Crystal record: BaFeRhO6 (P312)

The starting structure is a calculated one from the Alexandria database (agm005094642).

Our DFT code relaxed the cell in PBEsol, with our DFT code's soft PAW datasets, plane waves to 420 eV, Gaussian smearing of 0.1 eV. A copy was also relaxed with the machine-learned potential MACE-MPA-0 and r2SCAN (our DFT code).

Computing times, on virtual CPUs of a shared AMD EPYC server
Method | k-points | One run
PBEsol (our DFT code) | 7×7×6 | 74 s on 1 CPU
r2SCAN (our DFT code) | 7×7×6 | 52 s on 1 CPU
r2SCAN-L (VASP) | 7×7×6 | not given
HSE06 (VASP) | 6×6×6 | not given
MACE-MPA-0 | n/a | under 1 s on 1 CPU
PBEsol+DMFT (w2dynamics) | 10×10×8 | not given
One run is the wall time to compute the 9-atom cell from scratch, at fixed geometry with those k-points, plus any analysis of its bands, orbitals and charges, which differs between methods. HSE06 (VASP) takes its exact exchange from every second k-point along each axis. DMFT's k-points and times are for primitive cells, which can have fewer atoms, and one run covers its bands and all the iterations of its loop.

Bulk BaFeRhO6 was computed with parallel spins. At its relaxed geometry under PBEsol, the lower of two antiparallel starts ends within 15 meV per magnetic atom, so the true order is left open.

The crystal is trigonal, P312 (No. 149), with a = 5.074 Å, c = 5.545 Å. Its sites are O 6l (0.0143, 0.6143, 0.312); Fe 1d (1/3, 2/3, 1/2); Rh 1f (2/3, 1/3, 1/2); Ba 1a (0, 0, 0).

Band gap (eV): r2SCAN gives 0.26
Spin moment per atom (μB): r2SCAN gives 0.56
Volume per atom (Å³): MACE-MPA-0 gives 15.31
Bulk modulus (GPa): MACE-MPA-0 gives 67
Highest phonon at Γ (cm⁻¹): MACE-MPA-0 gives 575

Local-orbital LDA in the program SIESTA disagrees on the spin moment per atom, giving 0.13 μB. The hybrid HSE06 in our DFT code has no result, as its electronic state failed the program's own checks. Dynamical mean-field theory (PBEsol+DMFT in w2dynamics; U = 7.2 eV and J = 0.82 eV on Fe d; U = 4.5 eV and J = 0.67 eV on Rh d; a static U of 8 eV on O p) describes the paramagnet at 600 K. Such results depend on U and J, and some true Mott insulators stay metals. The paramagnet is a metal whose carriers scatter off the localised d electrons of Fe, so no mass enhancement is given. It has unscreened d moments of up to 2.4 μB.

At 0 K, PBEsol finds no imaginary vibration at the zone centre, though MACE-MPA-0 finds a vibration that is very soft or unstable.